Crystal record: Hg6MgS2Se5 (R3m)

Hg6MgS2Se5 was derived from Cd6ZnS2Se5 (R3m; itself made from CdSe by substitution) by replacing Cd by Hg, then replacing Zn by Mg.

The geometry is from r2SCAN (our DFT code, 500 eV cutoff) under symmetry constraints. Values from PBEsol (our DFT code) and the machine-learned potential MACE-MPA-0+D3(BJ) follow a separate relaxation.

Computing times, on virtual CPUs of a shared AMD EPYC server
Method | k-points | One run
r2SCAN (our DFT code) | 7×7×7 | 3.4 min on 2 CPUs
PBEsol (our DFT code) | 7×7×7 | 1.8 min on 2 CPUs
r2SCAN+rVV10 (VASP) | 7×7×7 | not given
MACE-MPA-0+D3(BJ) | n/a | under 1 s on 1 CPU
One run is the wall time to compute the 14-atom cell from scratch, at fixed geometry with those k-points, plus any analysis of its bands, orbitals and charges, which differs between methods.

The formation energy's elemental references include the S8 molecule.

data_Hg6MgS2Se5
_symmetry_space_group_name_H-M 'R3m'
_symmetry_Int_Tables_number 160
_cell_length_a 4.3
_cell_length_b 4.3
_cell_length_c 73.571
_cell_angle_alpha 90
_cell_angle_beta 90
_cell_angle_gamma 120
loop_
_atom_site_label
_atom_site_fract_x
_atom_site_fract_y
_atom_site_fract_z
S1 0 0 0.3934
S2 0 0 0.2494
Mg1 0 0 0.1429
Se1 0 0 0.6798
Se2 0 0 0.1078
Se3 0 0 0.8196
Se4 0 0 0.5358
Se5 0 0 0.964
Hg1 0 0 0.0002
Hg2 0 0 0.7163
Hg3 0 0 0.4282
Hg4 0 0 0.856
Hg5 0 0 0.5722
Hg6 0 0 0.2843

Property | Method and value
Formation energy (eV/atom) | r2SCAN gives −0.412, PBEsol gives −0.341, MACE-MPA-0+D3(BJ) gives −0.338
Volume per atom (Å³) | r2SCAN gives 28.05, PBEsol gives 27.43, MACE-MPA-0+D3(BJ) gives 28.12
Bulk modulus (GPa) | PBEsol gives 53, MACE-MPA-0+D3(BJ) gives 47
Shear modulus (GPa) | PBEsol gives 14, MACE-MPA-0+D3(BJ) gives 11

It has no band gap in r2SCAN. VdW-DF2 in the program VASP disagrees on the volume per atom, giving 31.89 Å³.

At 0 K, r2SCAN finds no imaginary vibration at the zone centre.